Relaxed structures: RhN2

A uniaxial stress strained RhN2 along [010]. Positive strain is tensile. The atoms and the rest of the lattice relaxed, so that the only stress is the imposed one.

RhN2 (Pnnm), -0.8% uniaxial strain along [010], relaxed in r2SCAN (VASP):
{"group": "Pnnm", "cell": {"a": 4.02, "b": 4.829, "c": 2.827}, "sites": [["N", "4g", 0.1245, 0.4136, 0.5], ["Rh", "2b", 0, 0, 0.5]]}

RhN2 (Pnnm), -0.8% uniaxial strain along [010], relaxed in PBEsol (GPAW):
{"group": "Pnnm", "cell": {"a": 4.043, "b": 4.815, "c": 2.774}, "sites": [["N", "4g", 0.1235, 0.4129, 0.5], ["Rh", "2b", 0, 0, 0.5]]}

RhN2 (Pnnm), +0.8% uniaxial strain along [010], relaxed in r2SCAN (VASP):
{"group": "Pnnm", "cell": {"a": 4.01, "b": 4.907, "c": 2.821}, "sites": [["N", "4g", 0.1237, 0.4138, 0.5], ["Rh", "2b", 0, 0, 0.5]]}

RhN2 (Pnnm), +0.8% uniaxial strain along [010], relaxed in PBEsol (GPAW):
{"group": "Pnnm", "cell": {"a": 4.031, "b": 4.893, "c": 2.769}, "sites": [["N", "4g", 0.1228, 0.4131, 0.5], ["Rh", "2b", 0, 0, 0.5]]}

RhN2 (Pnnm), +1.6% uniaxial strain along [010], relaxed in r2SCAN (VASP):
{"group": "Pnnm", "cell": {"a": 4.005, "b": 4.946, "c": 2.818}, "sites": [["N", "4g", 0.1234, 0.4141, 0.5], ["Rh", "2b", 0, 0, 0.5]]}

RhN2 (Pnnm), +1.6% uniaxial strain along [010], relaxed in PBEsol (GPAW):
{"group": "Pnnm", "cell": {"a": 4.025, "b": 4.932, "c": 2.767}, "sites": [["N", "4g", 0.1225, 0.4134, 0.5], ["Rh", "2b", 0, 0, 0.5]]}

RhN2 (Pnnm), +1.6% uniaxial strain along [010], other dimensions held, relaxed in r2SCAN (VASP):
{"group": "Pnnm", "cell": {"a": 4.016, "b": 4.946, "c": 2.823}, "sites": [["N", "4g", 0.1232, 0.4143, 0.5], ["Rh", "2b", 0, 0, 0.5]]}

RhN2 (Pnnm), +1.6% uniaxial strain along [010], other dimensions held, relaxed in PBEsol (GPAW):
{"group": "Pnnm", "cell": {"a": 4.035, "b": 4.932, "c": 2.772}, "sites": [["N", "4g", 0.1223, 0.4136, 0.5], ["Rh", "2b", 0, 0, 0.5]]}
